Relaxed structures: GaAl5As6

One point defect at a time was put into GaAl5As6: Ga-on-Al antisite (site 2 of 3); Ga-on-Al antisite (site 3 of 3); As interstitial. The perfect cell has 36 atoms. Its lattice was held, and the atoms relaxed.

GaAl5As6 (C2/m), relaxed in PBE:
{"group": "C2/m", "cell": {"a": 13.758, "b": 3.782, "c": 8.937, "beta": 103.89}, "sites": [["Al", "2d", 0, 0.5, 0.5], ["Al", "4i", 0.1646, 0, 0.8298], ["Al", "4i", 0.1665, 0.5, 0.3325], ["As", "4i", 0.0273, 0, 0.3086], ["As", "4i", 0.1423, 0.5, 0.0269], ["As", "4i", 0.195, 0.5, 0.6373], ["Ga", "2a", 0, 0, 0]]}

A neutral Ga-on-Al antisite (site 2 of 3) in GaAl5As6 (C2/m), 36-atom cell, relaxed in PBE:
{"group": "C2/m", "cell": {"a": 13.758, "b": 11.345, "c": 8.937, "beta": 103.89}, "sites": [["Al", "4h", 0, 0.3328, 0.5], ["Al", "4i", 0.1654, 0.5, 0.8284], ["Al", "4i", 0.1664, 0, 0.3329], ["Al", "8j", 0.1647, 0.1664, 0.8292], ["Al", "8j", 0.1661, 0.3335, 0.3319], ["As", "4i", 0.0262, 0.5, 0.3086], ["As", "4i", 0.1422, 0, 0.0263], ["As", "4i", 0.1979, 0, 0.6376], ["As", "8j", 0.0283, 0.1679, 0.3056], ["As", "8j", 0.1429, 0.3338, 0.0259], ["As", "8j", 0.1948, 0.3328, 0.637], ["Ga", "2b", 0, 0.5, 0], ["Ga", "2c", 0, 0, 0.5], ["Ga", "4g", 0, 0.1671, 0]]}

A neutral Ga-on-Al antisite (site 3 of 3) in GaAl5As6 (C2/m), 36-atom cell, relaxed in PBE:
36
Lattice="-6.879 -5.6723 0.0058 6.879 -5.6723 -0.0058 -2.1374 0 8.6772" pbc="T T T"
As 1.894 -9.459 0.236
As 1.894 -5.667 0.236
As 1.9 -1.891 0.232
Al -2.63 -7.563 1.476
Al 4.249 -5.649 1.478
Al -2.63 -3.805 1.484
As -0.285 -7.563 2.673
As -7.158 -5.668 2.678
As -0.279 -3.786 2.672
Al 1.581 -9.452 2.886
Al 1.581 -5.674 2.886
Al 1.573 -1.891 2.883
As 3.433 -7.563 3.122
As -3.461 -5.677 3.15
As 3.418 -3.777 3.144
Al -1.074 -9.441 4.323
Al -1.074 -5.685 4.323
Al -1.073 -1.891 4.339
As -5.547 -7.563 5.531
As 1.297 -5.658 5.532
As -5.582 -3.796 5.538
Al -3.715 -5.668 5.794
Al 3.164 -3.786 5.789
Ga -3.713 -1.891 5.807
As -1.859 -7.563 5.999
As 5.059 -5.657 5.985
As -1.82 -3.797 5.99
Al 0.495 -7.563 7.192
Al -6.379 -5.682 7.217
Al 0.501 -3.772 7.211
As -4.039 -9.452 8.445
As -4.039 -5.674 8.445
As -4.069 -1.891 8.486
Ga -2.132 -7.563 8.672
Ga -2.142 -3.777 8.67
Ga -2.142 -0.005 8.67

A neutral As interstitial in GaAl5As6 (C2/m), 36-atom cell, relaxed in PBE:
37
Lattice="-6.879 -5.6723 0.0058 6.879 -5.6723 -0.0058 -2.1374 0 8.6772" pbc="T T T"
As 2.035 -5.566 0.021
Ga 6.841 -5.649 0.031
Ga 0.017 -3.743 0.036
As 1.873 -1.819 0.233
As 1.876 -9.44 0.312
Al -2.705 -7.501 1.365
Al 4.246 -5.656 1.485
Al -2.678 -3.81 1.452
Al 1.566 -7.284 1.708
As -7.188 -5.676 2.715
As -0.331 -3.638 2.727
As -0.607 -7.58 2.858
Al -5.271 -7.474 2.869
Al -5.302 -3.984 3.06
As 3.495 -3.719 3.148
As 3.572 -7.633 3.167
As -3.436 -5.653 3.171
As 1.528 -5.206 3.204
Al -1.139 -5.601 4.432
Al -1.006 -9.537 4.455
Al -0.929 -1.799 4.48
As -5.428 -7.491 5.507
As 1.336 -5.598 5.64
As -5.527 -3.75 5.608
Al -3.655 -9.412 5.839
Al 3.171 -7.518 5.826
Al -3.687 -5.587 5.84
As -1.817 -7.547 6.015
As -1.816 -3.7 6.033
As 5.036 -5.65 6.065
Al -6.358 -5.681 7.208
Al 0.538 -3.552 7.153
Al 0.472 -7.637 7.261
As -4.065 -9.457 8.448
As -4.053 -5.587 8.438
Ga -2.407 -7.543 8.459
As -4.029 -1.872 8.463
